Relaxed structures: AgZn2MnS4

In AgZn2MnS4, one Zn atom in 8 was replaced by Al, Ga or In. All runs used one cell of 32 atoms, in which the atoms and the lattice relaxed.

AgZn2MnS4 (I-42m), spin-polarized, relaxed in r2SCAN:
{"group": "I-42m", "cell": {"a": 5.397, "c": 11.295}, "sites": [["Ag", "2a", 0, 0, 0], ["Mn", "2b", 0, 0, 0.5], ["S", "8i", 0.2361, 0.2361, 0.6317], ["Zn", "4d", 0, 0.5, 0.25]]}

AgZn2MnS4 (I-42m), spin-polarized, relaxed in HSE06:
{"group": "I-42m", "cell": {"a": 5.412, "c": 11.521}, "sites": [["Ag", "2a", 0, 0, 0], ["Mn", "2b", 0, 0, 0.5], ["S", "8i", 0.2388, 0.2388, 0.6324], ["Zn", "4d", 0, 0.5, 0.25]]}

AgZn2MnS4 (I-42m), spin-polarized, relaxed in HSE12:
{"group": "I-42m", "cell": {"a": 5.402, "c": 11.573}, "sites": [["Ag", "2a", 0, 0, 0], ["Mn", "2b", 0, 0, 0.5], ["S", "8i", 0.2396, 0.2396, 0.633], ["Zn", "4d", 0, 0.5, 0.25]]}

Al substituting for Zn in AgZn2MnS4 (I-42m), 1 in 8, spin-polarized, relaxed in r2SCAN:
{"group": "I-4", "cell": {"a": 7.638, "c": 22.674}, "sites": [["Ag", "8g", 0.247, 0.2519, 0.874], ["Al", "2a", 0, 0, 0], ["Mn", "8g", 0.2471, 0.7493, 0.8744], ["S", "8g", 0.011, 0.2445, 0.0571], ["S", "8g", 0.013, 0.2484, 0.5593], ["S", "8g", 0.0133, 0.7483, 0.3099], ["S", "8g", 0.0135, 0.7519, 0.8079], ["Zn", "2b", 0, 0, 0.5], ["Zn", "2c", 0, 0.5, 0.25], ["Zn", "2d", 0, 0.5, 0.75], ["Zn", "4e", 0, 0, 0.2519], ["Zn", "4f", 0, 0.5, 0.5027]]}

Al substituting for Zn in AgZn2MnS4 (I-42m), 1 in 8, spin-polarized, relaxed in PBEsol:
{"group": "I-4", "cell": {"a": 7.554, "c": 22.309}, "sites": [["Ag", "8g", 0.2463, 0.251, 0.8742], ["Al", "2a", 0, 0, 0], ["Mn", "8g", 0.247, 0.7497, 0.8744], ["S", "8g", 0.0125, 0.2466, 0.0583], ["S", "8g", 0.0147, 0.248, 0.5605], ["S", "8g", 0.0147, 0.7481, 0.3111], ["S", "8g", 0.0153, 0.7521, 0.8088], ["Zn", "2b", 0, 0, 0.5], ["Zn", "2c", 0, 0.5, 0.25], ["Zn", "2d", 0, 0.5, 0.75], ["Zn", "4e", 0, 0, 0.2521], ["Zn", "4f", 0, 0.5, 0.503]]}

Al substituting for Zn in AgZn2MnS4 (I-42m), 1 in 8, spin-polarized, relaxed in HSE06:
{"group": "I-4", "cell": {"a": 7.665, "c": 23.029}, "sites": [["Ag", "8g", 0.2458, 0.2528, 0.8737], ["Al", "2a", 0, 0, 0], ["Mn", "8g", 0.2463, 0.7495, 0.8751], ["S", "8g", 0.0084, 0.2428, 0.0565], ["S", "8g", 0.0105, 0.2483, 0.559], ["S", "8g", 0.0115, 0.748, 0.3099], ["S", "8g", 0.012, 0.7526, 0.8073], ["Zn", "2b", 0, 0, 0.5], ["Zn", "2c", 0, 0.5, 0.25], ["Zn", "2d", 0, 0.5, 0.75], ["Zn", "4e", 0, 0, 0.2523], ["Zn", "4f", 0, 0.5, 0.5027]]}

Al substituting for Zn in AgZn2MnS4 (I-42m), 1 in 8, spin-polarized, relaxed in HSE12:
{"group": "I-4", "cell": {"a": 7.658, "c": 23.091}, "sites": [["Ag", "8g", 0.2454, 0.2535, 0.8732], ["Al", "2a", 0, 0, 0], ["Mn", "8g", 0.2463, 0.7496, 0.876], ["S", "8g", 0.0068, 0.2424, 0.0563], ["S", "8g", 0.009, 0.2483, 0.5588], ["S", "8g", 0.0115, 0.748, 0.3097], ["S", "8g", 0.0121, 0.7528, 0.807], ["Zn", "2b", 0, 0, 0.5], ["Zn", "2c", 0, 0.5, 0.25], ["Zn", "2d", 0, 0.5, 0.75], ["Zn", "4e", 0, 0, 0.2524], ["Zn", "4f", 0, 0.5, 0.5027]]}

Ga substituting for Zn in AgZn2MnS4 (I-42m), 1 in 8, spin-polarized, relaxed in r2SCAN:
{"group": "I-4", "cell": {"a": 7.64, "c": 22.683}, "sites": [["Ag", "8g", 0.2467, 0.7479, 0.6262], ["Ga", "2a", 0, 0, 0], ["Mn", "8g", 0.2472, 0.7488, 0.8743], ["S", "8g", 0.0103, 0.2466, 0.0579], ["S", "8g", 0.0132, 0.7515, 0.808], ["S", "8g", 0.0133, 0.2486, 0.5592], ["S", "8g", 0.0137, 0.7485, 0.3097], ["Zn", "2b", 0, 0, 0.5], ["Zn", "2c", 0, 0.5, 0.25], ["Zn", "2d", 0, 0.5, 0.75], ["Zn", "4e", 0, 0, 0.2516], ["Zn", "4f", 0, 0.5, 0.5026]]}

Ga substituting for Zn in AgZn2MnS4 (I-42m), 1 in 8, spin-polarized, relaxed in PBEsol:
{"group": "I-4", "cell": {"a": 7.557, "c": 22.321}, "sites": [["Ag", "8g", 0.2474, 0.7477, 0.626], ["Ga", "2a", 0, 0, 0], ["Mn", "8g", 0.2473, 0.7491, 0.8743], ["S", "8g", 0.0117, 0.2482, 0.0592], ["S", "8g", 0.0149, 0.7516, 0.809], ["S", "8g", 0.015, 0.2484, 0.5603], ["S", "8g", 0.0152, 0.7485, 0.3108], ["Zn", "2b", 0, 0, 0.5], ["Zn", "2c", 0, 0.5, 0.25], ["Zn", "2d", 0, 0.5, 0.75], ["Zn", "4e", 0, 0, 0.2516], ["Zn", "4f", 0, 0.5, 0.5026]]}

Ga substituting for Zn in AgZn2MnS4 (I-42m), 1 in 8, spin-polarized, relaxed in HSE06:
{"group": "I-4", "cell": {"a": 7.67, "c": 23.044}, "sites": [["Ag", "8g", 0.2462, 0.7468, 0.6264], ["Ga", "2a", 0, 0, 0], ["Mn", "8g", 0.2466, 0.7488, 0.8749], ["S", "8g", 0.0079, 0.2451, 0.0573], ["S", "8g", 0.0108, 0.2485, 0.5589], ["S", "8g", 0.0116, 0.7521, 0.8075], ["S", "8g", 0.0118, 0.7483, 0.3096], ["Zn", "2b", 0, 0, 0.5], ["Zn", "2c", 0, 0.5, 0.25], ["Zn", "2d", 0, 0.5, 0.75], ["Zn", "4e", 0, 0, 0.2519], ["Zn", "4f", 0, 0.5, 0.5026]]}

Ga substituting for Zn in AgZn2MnS4 (I-42m), 1 in 8, spin-polarized, relaxed in HSE12:
{"group": "I-4", "cell": {"a": 7.659, "c": 23.116}, "sites": [["Ag", "8g", 0.2453, 0.7461, 0.6269], ["Ga", "2a", 0, 0, 0], ["Mn", "8g", 0.2464, 0.749, 0.8758], ["S", "8g", 0.0062, 0.2447, 0.0571], ["S", "8g", 0.0094, 0.2485, 0.5586], ["S", "8g", 0.0116, 0.7482, 0.3094], ["S", "8g", 0.0118, 0.7524, 0.8071], ["Zn", "2b", 0, 0, 0.5], ["Zn", "2c", 0, 0.5, 0.25], ["Zn", "2d", 0, 0.5, 0.75], ["Zn", "4e", 0, 0, 0.2521], ["Zn", "4f", 0, 0.5, 0.5025]]}

In substituting for Zn in AgZn2MnS4 (I-42m), 1 in 8, spin-polarized, relaxed in r2SCAN:
{"group": "I-4", "cell": {"a": 7.696, "c": 22.723}, "sites": [["Ag", "8g", 0.2367, 0.7521, 0.6276], ["In", "2a", 0, 0, 0], ["Mn", "8g", 0.2422, 0.2481, 0.627], ["S", "8g", 0.0097, 0.2609, 0.0636], ["S", "8g", 0.0134, 0.7484, 0.809], ["S", "8g", 0.0135, 0.7513, 0.3074], ["S", "8g", 0.0143, 0.2508, 0.5579], ["Zn", "2b", 0, 0, 0.5], ["Zn", "2c", 0, 0.5, 0.25], ["Zn", "2d", 0, 0.5, 0.75], ["Zn", "4e", 0, 0, 0.2484], ["Zn", "4f", 0, 0.5, 0.5006]]}

In substituting for Zn in AgZn2MnS4 (I-42m), 1 in 8, spin-polarized, relaxed in PBEsol:
{"group": "I-4", "cell": {"a": 7.607, "c": 22.363}, "sites": [["Ag", "8g", 0.2366, 0.7524, 0.6274], ["In", "2a", 0, 0, 0], ["Mn", "8g", 0.2418, 0.248, 0.627], ["S", "8g", 0.0111, 0.2619, 0.0653], ["S", "8g", 0.0149, 0.7481, 0.8102], ["S", "8g", 0.0152, 0.7515, 0.3084], ["S", "8g", 0.0161, 0.251, 0.5587], ["Zn", "2b", 0, 0, 0.5], ["Zn", "2c", 0, 0.5, 0.25], ["Zn", "2d", 0, 0.5, 0.75], ["Zn", "4e", 0, 0, 0.2482], ["Zn", "4f", 0, 0.5, 0.5002]]}

In substituting for Zn in AgZn2MnS4 (I-42m), 1 in 8, spin-polarized, relaxed in HSE06:
{"group": "I-4", "cell": {"a": 7.722, "c": 23.086}, "sites": [["Ag", "8g", 0.2378, 0.7519, 0.6277], ["In", "2a", 0, 0, 0], ["Mn", "8g", 0.2427, 0.2485, 0.6264], ["S", "8g", 0.0077, 0.2594, 0.0625], ["S", "8g", 0.0115, 0.2507, 0.5579], ["S", "8g", 0.0116, 0.7486, 0.8086], ["S", "8g", 0.0118, 0.7509, 0.3073], ["Zn", "2b", 0, 0, 0.5], ["Zn", "2c", 0, 0.5, 0.25], ["Zn", "2d", 0, 0.5, 0.75], ["Zn", "4e", 0, 0, 0.2488], ["Zn", "4f", 0, 0.5, 0.5009]]}

In substituting for Zn in AgZn2MnS4 (I-42m), 1 in 8, spin-polarized, relaxed in HSE12:
{"group": "I-4", "cell": {"a": 7.714, "c": 23.148}, "sites": [["Ag", "8g", 0.2376, 0.7524, 0.6283], ["In", "2a", 0, 0, 0], ["Mn", "8g", 0.243, 0.2484, 0.6255], ["S", "8g", 0.0062, 0.2591, 0.0621], ["S", "8g", 0.0099, 0.2509, 0.5577], ["S", "8g", 0.0115, 0.7485, 0.8084], ["S", "8g", 0.0119, 0.7508, 0.307], ["Zn", "2b", 0, 0, 0.5], ["Zn", "2c", 0, 0.5, 0.25], ["Zn", "2d", 0, 0.5, 0.75], ["Zn", "4e", 0, 0, 0.2487], ["Zn", "4f", 0, 0.5, 0.5009]]}
